Computed properties of PtZrF6 (R-3)

PtZrF6 was modelled from PdZrF6 (R-3) by replacing Pd by Pt. Relaxed with PBEsol (GPAW) in place of PBEsol (our DFT code), this cell has proportions that differ by 3%, so its geometry is uncertain.

Method
We optimised the atoms and lattice with plane-wave PBEsol in our DFT code, keeping the symmetry. For comparison we relaxed it with the machine-learned potential SevenNet-0 and r2SCAN (our DFT code).

Computing times, on virtual CPUs of a shared AMD EPYC server
Method | k-points | One run
PBEsol (our DFT code) | 8×8×8 | 44 s on 1 CPU
r2SCAN (our DFT code) | 8×8×8 | 37 s on 1 CPU
HSE06 (VASP) | 5×5×5 | not given
SevenNet-0 | n/a | under 1 s on 1 CPU
One run is the wall time to compute the 8-atom cell from scratch, at fixed geometry with those k-points, plus any analysis of its bands, orbitals and charges, which differs between methods.

The density of states is a broadened average over interpolated bands, and can be 20% or more from the value at the Fermi level itself. A review of the runs doubts the highest phonon at Γ and volume per atom from r2SCAN (our DFT code), as the cell's symmetry or starting geometry may have kept it from a lower structure.

Structure
The crystal is trigonal (R-3). Its primitive cell in fractional coordinates:
a, b, c = 5.857, 5.857, 5.857 Å; α, β, γ = 58.15°, 58.15°, 58.15°
F 0.1781 0.3428 0.739
F 0.8219 0.6572 0.261
F 0.3428 0.739 0.1781
F 0.6572 0.261 0.8219
F 0.739 0.1781 0.3428
F 0.261 0.8219 0.6572
Zr 0.5 0.5 0.5
Pt 0 0 0

Properties
Formation energy (eV/atom): PBEsol gives −2.422, r2SCAN gives −2.657
Volume per atom (Å³): PBEsol gives 17.01, SevenNet-0 gives 15.95, r2SCAN gives 18.54
Bulk modulus (GPa): SevenNet-0 gives 20
Density of states at E_F (states/eV per atom): PBEsol gives 0.88, r2SCAN gives 0.87
Highest phonon at Γ (cm⁻¹): PBEsol gives 603, SevenNet-0 gives 590, r2SCAN gives 632

It has no band gap in PBEsol, and the states at the Fermi level are mainly Pt d. In GPAW, PBEsol gives a volume per atom of 16.48 Å³. Local-orbital PBEsol in the program SIESTA has no result, as it relaxes the crystal to another structure. The hybrid HISS in our DFT code has no result, as its electronic state failed the program's own checks.

Stability
At 0 K, PBEsol finds it unstable, with imaginary vibration at the zone centre (down to 56i cm⁻¹).